Relaxed structures: Cs2YAgF6

Films of Cs2YAgF6 with (110) faces were cut to different thicknesses. Each has the bulk's composition, and bare surfaces. The in-plane lattice was held at the bulk's, and all atoms relaxed.

Cs2YAgF6 (Fm-3m), relaxed in r2SCAN:
{"group": "Fm-3m", "cell": {"a": 9.222}, "sites": [["Ag", "4a", 0, 0, 0], ["Cs", "8c", 0.25, 0.25, 0.25], ["F", "24e", 0, 0, 0.2651], ["Y", "4b", 0, 0, 0.5]]}

The (110) surface of Cs2YAgF6 (Fm-3m), 6.6 Å film, relaxed in r2SCAN:
20
Lattice="6.5211 0 0 0 9.2222 0 0 0 19.4078" pbc="T T F"
F 1.546 0 6.872
F 4.975 0 6.872
Y 3.261 0 8.074
Cs 0 2.195 8.056
Cs 0 7.027 8.056
F 3.261 2.235 8.193
F 3.261 6.987 8.193
Ag 3.261 4.611 8.253
F 1.405 4.611 9.615
F 5.116 4.611 9.615
F 1.855 0 9.793
F 4.666 0 9.793
Ag 0 0 11.155
F 0 2.376 11.215
F 0 6.846 11.215
Y 0 4.611 11.334
Cs 3.261 2.416 11.352
Cs 3.261 6.806 11.352
F 1.714 4.611 12.536
F 4.807 4.611 12.536

The (110) surface of Cs2YAgF6 (Fm-3m), 6.6 Å film, relaxed in PBE:
20
Lattice="6.6391 0 0 0 9.3891 0 0 0 19.4078" pbc="T T F"
F 1.604 0 6.912
F 5.035 0 6.912
Cs 0 2.245 7.941
Cs 0 7.144 7.941
Y 3.32 0 8.143
F 3.32 2.239 8.22
F 3.32 7.15 8.22
Ag 3.32 4.695 8.269
F 1.392 4.695 9.517
F 5.247 4.695 9.517
F 1.928 0 9.891
F 4.711 0 9.891
Ag 0 0 11.139
F 0 2.455 11.188
F 0 6.934 11.188
Y 0 4.695 11.265
Cs 3.32 2.45 11.467
Cs 3.32 6.939 11.467
F 1.715 4.695 12.496
F 4.924 4.695 12.496

The (110) surface of Cs2YAgF6 (Fm-3m), 10.0 Å film, relaxed in r2SCAN:
30
Lattice="6.5211 0 0 0 9.2222 0 0 0 22.7274" pbc="T T F"
F 1.554 0 6.803
F 4.967 0 6.803
Y 3.261 0 8.016
Cs 0 2.111 8.128
Cs 0 7.111 8.128
F 3.261 2.249 8.17
F 3.261 6.974 8.17
Ag 3.261 4.611 8.272
F 1.791 0 9.684
F 4.73 0 9.684
F 1.493 4.611 9.796
F 5.028 4.611 9.796
Ag 0 0 11.364
Cs 3.261 2.184 11.364
F 0 2.449 11.364
Y 0 4.611 11.364
F 0 6.773 11.364
Cs 3.261 7.039 11.364
F 1.493 4.611 12.932
F 5.028 4.611 12.932
F 1.791 0 13.043
F 4.73 0 13.043
Ag 3.261 4.611 14.456
Cs 0 2.111 14.6
F 3.261 2.249 14.557
F 3.261 6.974 14.557
Cs 0 7.111 14.6
Y 3.261 0 14.712
F 1.554 0 15.924
F 4.967 0 15.924

The (110) surface of Cs2YAgF6 (Fm-3m), 10.0 Å film, relaxed in PBE:
30
Lattice="6.6391 0 0 0 9.3891 0 0 0 22.7274" pbc="T T F"
F 1.617 0 6.733
F 5.022 0 6.733
Y 3.32 0 7.977
Cs 0 2.127 8.003
Cs 0 7.262 8.003
F 3.32 2.266 8.116
F 3.32 7.123 8.116
Ag 3.32 4.695 8.272
F 1.827 0 9.645
F 4.812 0 9.645
F 1.504 4.695 9.78
F 5.135 4.695 9.78
Ag 0 0 11.364
Cs 3.32 2.201 11.364
F 0 2.518 11.364
Y 0 4.695 11.364
F 0 6.871 11.364
Cs 3.32 7.188 11.364
F 1.504 4.695 12.947
F 5.135 4.695 12.947
F 1.827 0 13.083
F 4.812 0 13.083
Ag 3.32 4.695 14.455
F 3.32 2.266 14.611
F 3.32 7.123 14.611
Cs 0 2.127 14.724
Cs 0 7.262 14.724
Y 3.32 0 14.75
F 1.617 0 15.994
F 5.022 0 15.994

The (110) surface of Cs2YAgF6 (Fm-3m), 13.3 Å film, relaxed in r2SCAN:
40
Lattice="6.5211 0 0 0 9.2222 0 0 0 26.0469" pbc="T T F"
F 1.557 0 6.865
F 4.964 0 6.865
Y 3.261 0 8.084
Cs 0 2.115 8.159
F 3.261 2.245 8.225
F 3.261 6.977 8.225
Cs 0 7.107 8.159
Ag 3.261 4.611 8.273
F 1.8 0 9.759
F 4.721 0 9.759
F 1.476 4.611 9.764
F 5.046 4.611 9.764
Ag 0 0 11.408
Cs 3.261 2.241 11.408
F 0 2.447 11.371
Y 0 4.611 11.354
F 0 6.775 11.371
Cs 3.261 6.981 11.408
F 1.553 4.611 12.858
F 4.969 4.611 12.858
F 1.708 0 13.189
F 4.813 0 13.189
Cs 0 2.37 14.639
Ag 3.261 4.611 14.638
Cs 0 6.853 14.639
Y 3.261 0 14.693
F 3.261 2.164 14.676
F 3.261 7.058 14.676
F 1.785 0 16.283
F 4.736 0 16.283
F 1.46 4.611 16.288
F 5.061 4.611 16.288
Ag 0 0 17.774
F 0 2.366 17.822
F 0 6.857 17.822
Cs 3.261 2.496 17.888
Cs 3.261 6.727 17.888
Y 0 4.611 17.963
F 1.703 4.611 19.182
F 4.818 4.611 19.182

The (110) surface of Cs2YAgF6 (Fm-3m), 13.3 Å film, relaxed in PBE:
40
Lattice="6.6391 0 0 0 9.3891 0 0 0 26.0469" pbc="T T F"
F 1.622 0 6.788
F 5.018 0 6.788
Y 3.32 0 8.041
Cs 0 2.137 8.006
Cs 0 7.252 8.006
F 3.32 2.261 8.157
Ag 3.32 4.695 8.233
F 3.32 7.129 8.157
F 1.838 0 9.718
F 4.801 0 9.718
F 1.474 4.695 9.68
F 5.165 4.695 9.68
F 0 2.514 11.329
Y 0 4.695 11.295
F 0 6.875 11.329
Ag 0 0 11.394
Cs 3.32 2.267 11.396
Cs 3.32 7.122 11.396
F 1.568 4.695 12.807
F 5.071 4.695 12.807
F 1.752 0 13.24
F 4.887 0 13.24
F 3.32 2.181 14.718
Cs 0 2.427 14.651
Ag 3.32 4.695 14.653
Cs 0 6.962 14.651
F 3.32 7.209 14.718
Y 3.32 0 14.752
F 1.481 4.695 16.329
F 5.158 4.695 16.329
F 1.845 0 16.367
F 4.794 0 16.367
Ag 0 0 17.814
F 0 2.434 17.89
F 0 6.955 17.89
Cs 3.32 2.557 18.041
Y 0 4.695 18.006
Cs 3.32 6.832 18.041
F 1.698 4.695 19.259
F 4.941 4.695 19.259
